Relaxed structures: HfS2

One point defect at a time was put into HfS2: S vacancy; Hf vacancy; O interstitial. The perfect cell has 24 atoms. Its lattice was held, and the atoms relaxed.

A neutral S vacancy in HfS2 (Fd-3m), 24-atom cell, relaxed in r2SCAN:
23
Lattice="5.1787 0 5.1787 5.1787 0 -5.1787 0 10.3573 0" pbc="T T T"
S 3.851 1.326 -3.826
Hf 3.929 3.846 -3.795
S 3.778 9.137 -1.401
Hf 6.185 9.12 -1.358
S 6.456 1.232 -1.261
S 1.352 1.326 -1.327
Hf 3.884 1.414 -1.295
S 3.897 3.915 -1.281
S 6.627 6.645 -1.297
Hf 1.384 3.846 -1.25
Hf 3.821 9.12 1.006
S 9.122 6.435 1.217
S 6.342 9.096 1.163
S 3.917 1.232 1.278
Hf 6.483 1.307 1.304
S 1.308 3.938 1.308
Hf 1.307 6.451 1.307
S 1.343 9.055 1.343
S 6.56 3.849 1.382
S 3.881 6.645 1.448
Hf 3.922 6.121 3.922
S 6.396 6.435 3.944
S 3.964 3.755 3.964

A neutral S vacancy in HfS2 (Fd-3m), 24-atom cell, relaxed in PBEsol:
23
Lattice="5.1057 0 5.1057 5.1057 0 -5.1057 0 10.2113 0" pbc="T T T"
S 3.825 1.286 -3.785
Hf 3.878 3.792 -3.738
S 3.702 8.996 -1.404
S 6.396 1.24 -1.26
S 1.32 1.286 -1.281
Hf 3.837 1.405 -1.269
S 6.507 6.531 -1.263
Hf 6.101 8.998 -1.344
Hf 1.368 3.792 -1.228
S 3.87 3.892 -1.235
Hf 3.762 8.998 0.996
S 8.968 6.364 1.212
S 6.269 8.943 1.164
S 3.845 1.24 1.29
Hf 6.396 1.285 1.29
S 6.452 3.814 1.346
S 1.313 3.859 1.313
Hf 1.284 6.36 1.284
S 1.295 8.952 1.295
S 3.843 6.531 1.401
S 3.895 3.665 3.895
Hf 3.86 6.028 3.86
S 6.318 6.364 3.863

A neutral Hf vacancy in HfS2 (Fd-3m), 24-atom cell, relaxed in r2SCAN (doubtful: the cell, or its vacuum, may be too small for this result):
23
Lattice="5.1787 0 5.1787 5.1787 0 -5.1787 0 10.3573 0" pbc="T T T"
S 6.227 4.334 -4.1
S 6.99 7.844 -3.336
Hf 8.744 6.555 -1.582
S 3.734 3.891 -1.414
S 8.96 3.925 -1.367
S 6.396 1.244 -1.301
Hf 3.836 1.341 -1.311
Hf 6.558 9.112 -1.173
S 9.108 9.128 -1.219
S 3.998 9.052 -1.149
S 6.739 6.549 -0.345
S 8.417 6.49 0.939
S 3.847 1.244 1.248
Hf 9.011 3.916 1.167
Hf 6.441 1.388 1.293
S 8.978 1.371 1.321
S 6.405 3.812 1.257
Hf 3.975 9.112 1.41
S 6.501 9.24 1.354
S 4.802 6.549 1.591
S 6.087 6.49 3.269
S 6.469 1.371 3.83
Hf 6.314 3.916 3.864

A neutral Hf vacancy in HfS2 (Fd-3m), 24-atom cell, relaxed in PBEsol (doubtful: the cell, or its vacuum, may be too small for this result):
23
Lattice="5.1057 0 5.1057 5.1057 0 -5.1057 0 10.2113 0" pbc="T T T"
S 6.155 4.342 -4.026
S 6.894 7.663 -3.286
Hf 8.615 6.418 -1.566
S 3.702 3.848 -1.373
S 8.817 3.839 -1.364
Hf 3.782 1.299 -1.294
S 6.323 1.252 -1.303
S 3.925 8.91 -1.15
Hf 6.474 8.981 -1.162
S 8.998 9.005 -1.183
S 6.615 6.469 -0.338
S 8.293 6.41 0.947
S 3.773 1.252 1.248
S 6.298 3.797 1.222
Hf 8.885 3.864 1.164
S 8.863 1.336 1.278
Hf 6.343 1.376 1.268
Hf 3.913 8.981 1.399
S 6.426 9.089 1.35
S 4.737 6.469 1.539
S 6.022 6.41 3.218
S 6.353 1.336 3.788
Hf 6.239 3.864 3.81

A neutral O interstitial in HfS2 (Fd-3m), 24-atom cell, relaxed in r2SCAN:
25
Lattice="5.1787 0 5.1787 5.1787 0 -5.1787 0 10.3573 0" pbc="T T T"
S 3.919 6.427 -3.886
Hf 6.45 6.452 -3.857
S 3.92 1.349 -3.77
Hf 3.959 3.861 -3.828
S 6.49 8.983 -3.836
S 6.447 1.217 -1.308
S 3.834 3.869 -1.304
S 6.491 6.503 -1.308
S 9.022 8.97 -1.333
Hf 6.468 9.072 -1.274
S 9.11 3.903 -1.231
Hf 9.027 6.437 -1.228
S 3.939 9.102 -1.243
Hf 3.862 1.316 -1.104
O 4.568 1.751 0.862
Hf 6.616 1.388 1.246
S 1.294 3.917 1.242
S 3.132 0.956 1.302
S 6.608 3.92 1.313
Hf 3.892 8.868 1.288
S 6.38 9.185 1.285
S 3.81 6.399 1.361
S 6.446 1.366 3.737
Hf 6.466 3.909 3.85
S 6.402 6.443 3.943

A neutral O interstitial in HfS2 (Fd-3m), 24-atom cell, relaxed in PBEsol:
25
Lattice="5.1057 0 5.1057 5.1057 0 -5.1057 0 10.2113 0" pbc="T T T"
Hf 3.906 3.808 -3.767
S 3.851 6.362 -3.807
Hf 6.372 6.374 -3.8
S 3.862 1.314 -3.736
S 6.358 1.238 -1.305
S 3.799 3.833 -1.266
S 6.388 6.408 -1.272
S 3.892 8.945 -1.263
Hf 6.404 8.961 -1.259
S 8.962 3.836 -1.225
Hf 8.907 6.35 -1.2
Hf 3.794 1.285 -1.097
O 4.437 1.734 0.885
Hf 6.488 1.392 1.231
S 1.299 3.843 1.248
S 3.001 0.86 1.265
S 6.491 3.899 1.281
S 3.776 6.268 1.327
Hf 3.886 8.717 1.256
S 1.295 8.893 1.296
S 6.345 9.042 1.282
S 6.324 1.329 3.706
Hf 6.376 3.859 3.807
S 3.835 8.868 3.796
S 6.338 6.375 3.871
